Monoclinic HfMoW2O10 from first principles

This crystal was derived from TiWO5 (Cm; itself made from Nb2O5 by substitution) by replacing Ti by V, then replacing 50% of the V by Hf in an ordered pattern, then replacing V by Mo.

The geometry is from r2SCAN (VASP, 520 eV cutoff) under symmetry constraints. Values from PBEsol (VASP) and the machine-learned potential MACE-MPA-0 follow a separate relaxation.

Computing times, on virtual CPUs of a shared Intel Xeon server
Method | k-points | One run
r2SCAN (VASP) | 6×6×5 | not given
r2SCAN (GPAW) | 6×6×5 | 19 min on 8 CPUs
PBEsol (VASP) | 6×6×5 | not given
HSE06 (VASP) | 3×3×3 | not given
MACE-MPA-0 | n/a | under 1 s on 1 CPU
PBEsol+DMFT (w2dynamics) | 6×6×6 | not given
One run is the wall time to compute the 14-atom cell from scratch, at fixed geometry with those k-points, plus any analysis of its bands, orbitals and charges, which differs between methods. DMFT's k-points and times are for primitive cells, which can have fewer atoms, and one run covers its bands and all the iterations of its loop.

r2SCAN tends to overstate a metal's moments. The spins were started parallel, and another order may lie lower.

The crystal is monoclinic (Cm). Its primitive cell in POSCAR format:
HfMoW2O10
1.0
0.0103 3.878 3.8332
-0.0672 -3.8781 3.8325
6.425 -1.8762 0.0477
O Hf Mo W
10 1 1 2
Direct
0.6714 0.8275 0.6969
0.1725 0.3286 0.6969
0.3481 0.1762 0.2931
0.8238 0.6519 0.2931
0.9836 0.0164 0.9794
0.4915 0.5085 0.9917
0.3479 0.6521 0.3833
0.8495 0.1505 0.3822
0.6577 0.3423 0.6378
0.16 0.84 0.6479
0.0746 0.9254 0.288
0.5724 0.4276 0.3015
0.9231 0.0769 0.6975
0.4237 0.5763 0.7106

Property | Method and value
Formation energy (eV/atom) | r2SCAN gives −2.522, PBEsol gives −2.392
Spin moment per atom (μB) | r2SCAN gives 0.10, PBEsol gives 0.09
Volume per atom (Å³) | r2SCAN gives 13.68, PBEsol gives 13.59, MACE-MPA-0 gives 14.56
Bulk modulus (GPa) | MACE-MPA-0 gives 167

It has no band gap in r2SCAN, and the states at the Fermi level are mainly W d and Mo d. Dynamical mean-field theory (PBEsol+DMFT in w2dynamics; U = 3.7 eV and J = 0.53 eV on Mo d; a static U of 8 eV on O p) describes the paramagnet at 600 K. Such results depend on U and J, and some true Mott insulators stay metals. The paramagnet is a bad metal, in which d electrons of Mo scatter too strongly to form quasiparticles, so it has no mass enhancement. It has unscreened d moments of up to 0.9 μB.

At 0 K, MACE-MPA-0 finds no imaginary vibration at the zone centre.